Relaxed structures: Ta2WMo3C6

A uniaxial stress strained Ta2WMo3C6 along [001]. Positive strain is tensile. Indices refer to the conventional cell of the ordered crystal (Cm). The atoms and the rest of the lattice relaxed, so that the only stress is the imposed one.

Ta2WMo3C6 (Cm), +1.5% uniaxial strain along [001], relaxed in PBE (Quantum ESPRESSO):
{"group": "Cm", "cell": {"a": 9.896, "b": 4.383, "c": 6.312, "beta": 108.7}, "sites": [["C", "2a", 0.1695, 0, 0.8264], ["C", "2a", 0.1719, 0, 0.3451], ["C", "2a", 0.3302, 0.5, 0.6669], ["C", "2a", 0.3376, 0.5, 0.1685], ["C", "2a", 0.4931, 0, 0.999], ["C", "2a", 0.4995, 0, 0.5022], ["Mo", "2a", 0.0095, 0, 0.9945], ["Mo", "2a", 0.1552, 0.5, 0.3056], ["Mo", "2a", 0.1655, 0.5, 0.8513], ["Ta", "2a", 0.0029, 0, 0.4968], ["Ta", "2a", 0.3231, 0, 0.1648], ["W", "2a", 0.3419, 0, 0.6788]]}

Ta2WMo3C6 (Cm), +3% uniaxial strain along [001], relaxed in PBE (Quantum ESPRESSO) (doubtful):
{"group": "Cm", "cell": {"a": 9.862, "b": 4.371, "c": 6.406, "beta": 108.9}, "sites": [["C", "2a", 0.0003, 0.5, 0.4973], ["C", "2a", 0.0073, 0.5, 0], ["C", "2a", 0.1633, 0, 0.8297], ["C", "2a", 0.1688, 0, 0.3322], ["C", "2a", 0.3272, 0.5, 0.6522], ["C", "2a", 0.33, 0.5, 0.1747], ["Mo", "2a", 0.333, 0, 0.1475], ["Mo", "2a", 0.3489, 0, 0.6981], ["Mo", "2a", 0.4909, 0.5, 0.0088], ["Ta", "2a", 0.1795, 0.5, 0.8349], ["Ta", "2a", 0.4969, 0.5, 0.5057], ["W", "2a", 0.1538, 0.5, 0.3188]]}

Ta2WMo3C6 (Cm), +4.5% uniaxial strain along [001], relaxed in PBE (Quantum ESPRESSO):
{"group": "Cm", "cell": {"a": 9.829, "b": 4.359, "c": 6.499, "beta": 109.07}, "sites": [["C", "2a", 0.0079, 0.5, 0], ["C", "2a", 0.1647, 0, 0.8273], ["C", "2a", 0.167, 0, 0.3301], ["C", "2a", 0.3259, 0.5, 0.6489], ["C", "2a", 0.3291, 0.5, 0.1749], ["C", "2a", 0.4995, 0, 0.4966], ["Mo", "2a", 0.331, 0, 0.1463], ["Mo", "2a", 0.3544, 0, 0.7023], ["Mo", "2a", 0.492, 0.5, 0.0137], ["Ta", "2a", 0.1817, 0.5, 0.8334], ["Ta", "2a", 0.4967, 0.5, 0.5086], ["W", "2a", 0.1501, 0.5, 0.3178]]}

Ta2WMo3C6 (Cm), +4.5% uniaxial strain along [001], other dimensions held, relaxed in PBE (Quantum ESPRESSO):
{"group": "Cm", "cell": {"a": 9.967, "b": 4.395, "c": 6.499, "beta": 109.14}, "sites": [["C", "2a", 0.0001, 0.5, 0.5034], ["C", "2a", 0.1709, 0, 0.8254], ["C", "2a", 0.1744, 0, 0.3516], ["C", "2a", 0.3344, 0.5, 0.1729], ["C", "2a", 0.3346, 0.5, 0.6721], ["C", "2a", 0.4915, 0, 0], ["Mo", "2a", 0.0083, 0, 0.9855], ["Mo", "2a", 0.1454, 0.5, 0.2953], ["Mo", "2a", 0.168, 0.5, 0.8547], ["Ta", "2a", 0.0044, 0, 0.49], ["Ta", "2a", 0.3172, 0, 0.167], ["W", "2a", 0.3509, 0, 0.682]]}
